Y4SnWS2 (P2/m)

This crystal was built from Y4SnSbSe2 (P2/m) by replacing Se by S, then replacing Sb by W.

Method
r2SCAN: meta-GGA DFT, gave the structure
HSE06: hybrid DFT, relaxed for itself
PBEsol: plane-wave DFT, relaxed for itself
PET-OMAD-S: machine-learned potential, relaxed for itself

Computing times, on virtual CPUs of a shared AMD EPYC server
Method | k-points | One run
r2SCAN | 6×10×6 | 97 s on 1 CPU
PBEsol | 6×10×6 | 67 s on 1 CPU
HSE03 | 5×8×5 | 40 s on 6 CPUs
HSE06 | 5×8×5 | 54 s on 6 CPUs
PET-OMAD-S | n/a | under 1 s on 1 CPU
One run is the wall time to compute the 8-atom cell from scratch, at fixed geometry with those k-points, plus any analysis of its bands, orbitals and charges, which differs between methods.

The cell's proportions changed by 31% as it relaxed. A machine-learned potential finds that this structure, once disturbed, distorts and gains at least 77 meV per atom. The formation energy's elemental references include the S8 molecule. HSE06 tends to make a metal's bands too wide and its moments too large, so a GGA is often nearer to measurement. The density of states is a broadened average over interpolated bands, and can be 20% or more from the value at the Fermi level itself.

Structure
Monoclinic, P2/m (No. 10), with a = 6.490 Å, b = 3.713 Å, c = 8.172 Å, β = 104.8°
S 1f (0, 1/2, 1/2), 1g (1/2, 0, 1/2)
Y 2m (0.246, 0, 0.723), 2n (0.270, 1/2, 0.278)
Sn 1a (0, 0, 0)
W 1e (1/2, 1/2, 0)

Properties
Property | r2SCAN | HSE06 | PBEsol | PET-OMAD-S
Formation energy (eV/atom) | −0.973 | −0.919 | −0.890 | −0.876
Volume per atom (Å³) | 23.80 | 23.54 | 22.73 | 22.61
Bulk modulus (GPa) | 79 | 81 | 85 | 83
Density of states at E_F (states/eV per atom) | 0.58 | 0.41 | 0.66 | n/a
Shear modulus (GPa) | 34 | 40 | 34 | 30
Debye temperature from elasticity (K) | 271 | 291 | 267 | 251

It has no band gap in r2SCAN, and the states at the Fermi level are mainly Y d and W d. It has none in HSE03 or HSE06 either.

Stability
At 0 K, PBEsol finds it unstable, with imaginary vibration at the zone centre (down to 80i cm⁻¹).